Relaxed structures: Ge5SiN8

In Ge5SiN8, one Ge atom in 10 (site 2 of 2) was replaced by Sb or Bi. All runs used one cell of 28 atoms, in which the atoms and the lattice relaxed.

Sb substituting for Ge (site 2 of 2) in Ge5SiN8 (I-4), 1 in 10, spin-polarized, relaxed in PBE (GPAW):
{"group": "P-4", "cell": {"a": 6.912, "c": 6.929}, "sites": [["Ge", "1d", 0.5, 0.5, 0.5], ["Ge", "4h", 0.1302, 0.2547, 0.3872], ["Ge", "4h", 0.2515, 0.6182, 0.1266], ["N", "4h", 0.0258, 0.7576, 0.1688], ["N", "4h", 0.027, 0.7126, 0.61], ["N", "4h", 0.2137, 0.4697, 0.8984], ["N", "4h", 0.2833, 0.471, 0.3483], ["Sb", "1a", 0, 0, 0], ["Si", "2g", 0, 0.5, 0.7556]]}

Bi substituting for Ge (site 2 of 2) in Ge5SiN8 (I-4), 1 in 10, spin-polarized, relaxed in PBE (GPAW):
{"group": "P-4", "cell": {"a": 6.92, "c": 6.988}, "sites": [["Bi", "1a", 0, 0, 0], ["Ge", "1d", 0.5, 0.5, 0.5], ["Ge", "4h", 0.1297, 0.256, 0.391], ["Ge", "4h", 0.2515, 0.6128, 0.1288], ["N", "4h", 0.0243, 0.7429, 0.1755], ["N", "4h", 0.0266, 0.7137, 0.6135], ["N", "4h", 0.2148, 0.4676, 0.8992], ["N", "4h", 0.2853, 0.469, 0.3501], ["Si", "2g", 0, 0.5, 0.7582]]}
